Relaxed structures: Mo2Ru4CuAl

One point defect at a time was put into Mo2Ru4CuAl: Mo vacancy; Ru vacancy (8-fold site); Mo-on-Ru antisite (8-fold site). The perfect cell has 32 atoms. Its lattice was held, and the atoms relaxed.

A neutral Mo vacancy in Mo2Ru4CuAl (R-3m), 32-atom cell, relaxed in r2SCAN:
{"group": "R3m", "cell": {"a": 8.557, "c": 20.974}, "sites": [["Al", "3a", 0, 0, 0.0025], ["Al", "9b", 0.0083, 0.5042, 0.9981], ["Cu", "3a", 0, 0, 0.5035], ["Cu", "9b", 0.0045, 0.5023, 0.4994], ["Mo", "3a", 0, 0, 0.7554], ["Mo", "9b", 0.0043, 0.5021, 0.7529], ["Mo", "9b", 0.0047, 0.5024, 0.2461], ["Ru", "3a", 0, 0, 0.1272], ["Ru", "3a", 0, 0, 0.3757], ["Ru", "3a", 0, 0, 0.6283], ["Ru", "3a", 0, 0, 0.8784], ["Ru", "9b", 0.002, 0.501, 0.1215], ["Ru", "9b", 0.0055, 0.5027, 0.3733], ["Ru", "9b", 0.0062, 0.5031, 0.6261], ["Ru", "9b", 0.0089, 0.5045, 0.8769]]}

A neutral Mo vacancy in Mo2Ru4CuAl (R-3m), 32-atom cell, relaxed in PBEsol:
{"group": "R3m", "cell": {"a": 8.519, "c": 20.882}, "sites": [["Al", "3a", 0, 0, 0.9949], ["Al", "9b", 0.172, 0.3441, 0.3362], ["Cu", "3a", 0, 0, 0.4942], ["Cu", "9b", 0.1716, 0.3433, 0.8347], ["Mo", "3a", 0, 0, 0.2412], ["Mo", "9b", 0.1704, 0.3408, 0.5816], ["Mo", "9b", 0.171, 0.3419, 0.0885], ["Ru", "3a", 0, 0, 0.1188], ["Ru", "3a", 0, 0, 0.3701], ["Ru", "3a", 0, 0, 0.6229], ["Ru", "3a", 0, 0, 0.8659], ["Ru", "9b", 0.1693, 0.3387, 0.2127], ["Ru", "9b", 0.1706, 0.3413, 0.7079], ["Ru", "9b", 0.1707, 0.3414, 0.9604], ["Ru", "9b", 0.1732, 0.3464, 0.4576]]}

A neutral Ru vacancy (8-fold site) in Mo2Ru4CuAl (R-3m), 32-atom cell, relaxed in r2SCAN:
{"group": "R3m", "cell": {"a": 8.557, "c": 20.974}, "sites": [["Al", "3a", 0, 0, 0.9952], ["Al", "9b", 0.1682, 0.3363, 0.3328], ["Cu", "3a", 0, 0, 0.5007], ["Cu", "9b", 0.0191, 0.5095, 0.5025], ["Mo", "3a", 0, 0, 0.2478], ["Mo", "3a", 0, 0, 0.7581], ["Mo", "9b", 0.0011, 0.5006, 0.7526], ["Mo", "9b", 0.1726, 0.3451, 0.5783], ["Ru", "3a", 0, 0, 0.1236], ["Ru", "3a", 0, 0, 0.3734], ["Ru", "3a", 0, 0, 0.6262], ["Ru", "9b", 0.0001, 0.5001, 0.3743], ["Ru", "9b", 0.0017, 0.5008, 0.1224], ["Ru", "9b", 0.0018, 0.5009, 0.6266], ["Ru", "9b", 0.0022, 0.5011, 0.8765]]}

A neutral Ru vacancy (8-fold site) in Mo2Ru4CuAl (R-3m), 32-atom cell, relaxed in PBEsol:
{"group": "R3m", "cell": {"a": 8.519, "c": 20.882}, "sites": [["Al", "3a", 0, 0, 0.0053], ["Al", "9b", 0.0031, 0.5016, 0.0006], ["Cu", "3a", 0, 0, 0.4993], ["Cu", "9b", 0.1772, 0.3544, 0.8307], ["Mo", "3a", 0, 0, 0.2411], ["Mo", "3a", 0, 0, 0.7521], ["Mo", "9b", 0.0128, 0.5064, 0.7554], ["Mo", "9b", 0.1674, 0.3349, 0.5806], ["Ru", "3a", 0, 0, 0.374], ["Ru", "3a", 0, 0, 0.6264], ["Ru", "3a", 0, 0, 0.8762], ["Ru", "9b", 0.1669, 0.3338, 0.9589], ["Ru", "9b", 0.1674, 0.3347, 0.7068], ["Ru", "9b", 0.1677, 0.3354, 0.4569], ["Ru", "9b", 0.1678, 0.3355, 0.211]]}

A neutral Mo-on-Ru antisite (8-fold site) in Mo2Ru4CuAl (R-3m), 32-atom cell, relaxed in r2SCAN:
{"group": "R3m", "cell": {"a": 8.557, "c": 20.974}, "sites": [["Al", "3a", 0, 0, 0.0005], ["Al", "9b", 0.1676, 0.3351, 0.3333], ["Cu", "3a", 0, 0, 0.5], ["Cu", "9b", 0.1679, 0.3359, 0.8333], ["Mo", "3a", 0, 0, 0.247], ["Mo", "3a", 0, 0, 0.7523], ["Mo", "3a", 0, 0, 0.8749], ["Mo", "9b", 0.1671, 0.3342, 0.5804], ["Mo", "9b", 0.1675, 0.335, 0.0866], ["Ru", "3a", 0, 0, 0.1225], ["Ru", "3a", 0, 0, 0.3732], ["Ru", "3a", 0, 0, 0.6264], ["Ru", "9b", 0.0007, 0.5003, 0.8772], ["Ru", "9b", 0.1668, 0.3335, 0.4562], ["Ru", "9b", 0.1669, 0.3338, 0.9602], ["Ru", "9b", 0.1675, 0.3351, 0.7071]]}

A neutral Mo-on-Ru antisite (8-fold site) in Mo2Ru4CuAl (R-3m), 32-atom cell, relaxed in PBEsol:
{"group": "R3m", "cell": {"a": 8.519, "c": 20.882}, "sites": [["Al", "3a", 0, 0, 0.9998], ["Al", "9b", 0.0017, 0.5008, 0], ["Cu", "3a", 0, 0, 0.5004], ["Cu", "9b", 0.0035, 0.5017, 0.4999], ["Mo", "3a", 0, 0, 0.1255], ["Mo", "3a", 0, 0, 0.248], ["Mo", "3a", 0, 0, 0.7537], ["Mo", "9b", 0.0015, 0.5008, 0.753], ["Mo", "9b", 0.0022, 0.5011, 0.2463], ["Ru", "3a", 0, 0, 0.374], ["Ru", "3a", 0, 0, 0.6269], ["Ru", "3a", 0, 0, 0.8778], ["Ru", "9b", 0.0006, 0.5003, 0.3732], ["Ru", "9b", 0.0008, 0.5004, 0.8769], ["Ru", "9b", 0.0021, 0.501, 0.626], ["Ru", "9b", 0.1667, 0.3334, 0.456]]}
